Mn2CoFe3 (Cmmm)

This crystal was built from Mn2PtNi3 (P2/m; itself made from NiMn by substitution) by replacing Pt by Pd, then replacing Pd by Co, then replacing Ni by Fe.

Structure relaxed by PBEsol in the program VASP. Also run on that structure: r2SCAN (Quantum ESPRESSO). Relaxed separately: the machine-learned potential SevenNet-l3i5.

Computing times, on virtual CPUs of a shared AMD EPYC server
Method | k-points | One run
PBEsol (VASP) | 11×11×10 | not given
r2SCAN (Quantum ESPRESSO) | 11×11×10 | 25 min on 16 CPUs
SevenNet-l3i5 | n/a | under 1 s on 1 CPU
PBEsol+DMFT (w2dynamics) | 10×10×10 | not given
One run is the wall time to compute the 6-atom cell from scratch, at fixed geometry with those k-points, plus any analysis of its bands, orbitals and charges, which differs between methods. DMFT's k-points and times are for primitive cells, which can have fewer atoms, and one run covers its bands and all the iterations of its loop.

The formation energy's elemental references include antiferromagnetic fcc Mn. The density of states is a broadened average over interpolated bands, and can be 20% or more from the value at the Fermi level itself. The spins were started parallel, and another order may lie lower.

data_Mn2CoFe3
_symmetry_space_group_name_H-M 'Cmmm'
_symmetry_Int_Tables_number 65
_cell_length_a 3.43
_cell_length_b 10.265
_cell_length_c 3.422
_cell_angle_alpha 90
_cell_angle_beta 90
_cell_angle_gamma 90
loop_
_atom_site_label
_atom_site_fract_x
_atom_site_fract_y
_atom_site_fract_z
Mn1 0 0.168 0
Fe1 0 0 0.5
Fe2 0 0.3335 0.5
Co1 0 0.5 0

Property | Method and value
Formation energy (eV/atom) | PBEsol gives 0.022, SevenNet-l3i5 gives −0.035
Spin moment per atom (μB) | PBEsol gives 0.14, r2SCAN gives 2.68
Volume per atom (Å³) | PBEsol gives 10.04, SevenNet-l3i5 gives 10.71
Bulk modulus (GPa) | SevenNet-l3i5 gives 300
Density of states at E_F (states/eV per atom) | PBEsol gives 1.52, r2SCAN gives 0.76

It has no band gap in PBEsol, and the states at the Fermi level are mainly Fe d and Mn d. The force field MEAM disagrees on the bulk modulus, giving 174 GPa. Dynamical mean-field theory (PBEsol+DMFT in w2dynamics; U = 7.3 eV and J = 0.88 eV on Co d; U = 6.6 eV and J = 0.82 eV on Fe d; U = 6 eV and J = 0.76 eV on Mn d) describes the paramagnet at 600 K. Such results depend on U and J. The paramagnet is a Fermi liquid. It has a mass enhancement of 1.8 and unscreened d moments of up to 0.7 μB.

At 0 K, SevenNet-l3i5 finds no imaginary vibration in a supercell of 48 atoms. In PBEsol it is unstable against its elements.